Relaxed structures: TaNbC2

Films of TaNbC2 with (11-20) faces were cut to different thicknesses. Each has the bulk's composition, and bare surfaces. Indices refer to the conventional cell of the ordered crystal (R-3m). On the cubic axes of the simpler crystal in which Nb and Ta aren't told apart, (11-20) is of the type {110}. The in-plane lattice was held at the bulk's, and all atoms relaxed.

The (11-20) surface of TaNbC2 (R-3m), 4.7 Å film, relaxed in PBEsol (VASP):
12
Lattice="5.4455 0.0001 0 -1.8154 5.1343 0 0 0 16.1442" pbc="T T F"
C 0.888 1.288 6.493
C 2.742 3.846 6.493
Nb 2.723 0 6.662
Ta -0.908 2.567 6.67
Ta 0 0 8.072
C 3.628 1.277 8.072
Nb 1.815 2.567 8.072
C 0.002 3.858 8.072
Nb 2.723 0 9.482
Ta -0.908 2.567 9.474
C 0.888 1.288 9.652
C 2.742 3.846 9.652

The (11-20) surface of TaNbC2 (R-3m), 6.3 Å film, relaxed in PBEsol (VASP):
16
Lattice="5.4455 0.0001 0 -1.8154 5.1343 0 0 0 17.7164" pbc="T T F"
C 0.891 1.294 6.502
C 2.739 3.84 6.502
Nb 2.723 0 6.674
Ta -0.908 2.567 6.683
Ta 0 0 7.995
C 3.64 1.294 8.041
Nb 1.815 2.567 8.014
C -0.01 3.84 8.041
Nb 2.723 0 9.702
C 0.897 1.273 9.675
Ta -0.908 2.567 9.721
C 2.733 3.861 9.675
Ta 0 0 11.033
Nb 1.815 2.567 11.043
C 3.647 1.273 11.214
C -0.017 3.861 11.214

The (11-20) surface of TaNbC2 (R-3m), 7.9 Å film, relaxed in PBEsol (VASP):
20
Lattice="5.4455 0.0001 0 -1.8154 5.1343 0 0 0 19.2885" pbc="T T F"
C 0.885 1.291 6.495
C 2.745 3.844 6.495
Nb 2.723 0 6.693
Ta -0.908 2.567 6.693
Ta 0 0 7.991
Nb 1.815 2.567 7.982
C 3.641 1.29 8.057
C -0.011 3.844 8.057
Nb 2.723 0 9.644
C 0.898 1.275 9.644
Ta -0.908 2.567 9.644
C 2.732 3.86 9.644
C 3.641 1.29 11.232
C -0.011 3.844 11.232
Ta 0 0 11.297
Nb 1.815 2.567 11.307
Nb 2.723 0 12.596
Ta -0.908 2.567 12.595
C 0.885 1.291 12.793
C 2.745 3.844 12.793

The (11-20) surface of TaNbC2 (R-3m), 9.4 Å film, relaxed in PBEsol (VASP):
24
Lattice="5.4455 0.0001 0 -1.8154 5.1343 0 0 0 20.8606" pbc="T T F"
C 0.886 1.292 6.489
C 2.744 3.843 6.489
Nb 2.723 0 6.676
Ta -0.908 2.567 6.683
Ta 0 0 7.987
Nb 1.815 2.567 7.989
C 3.642 1.291 8.052
C -0.012 3.843 8.052
Nb 2.723 0 9.609
Ta -0.908 2.567 9.635
C 0.898 1.277 9.65
C 2.732 3.858 9.65
Ta 0 0 11.226
C 3.64 1.291 11.211
C -0.01 3.844 11.211
Nb 1.815 2.567 11.252
C 0.895 1.276 12.808
C 2.735 3.859 12.808
Nb 2.723 0 12.872
Ta -0.908 2.567 12.874
Ta 0 0 14.178
Nb 1.815 2.567 14.184
C 3.652 1.275 14.371
C -0.022 3.859 14.371
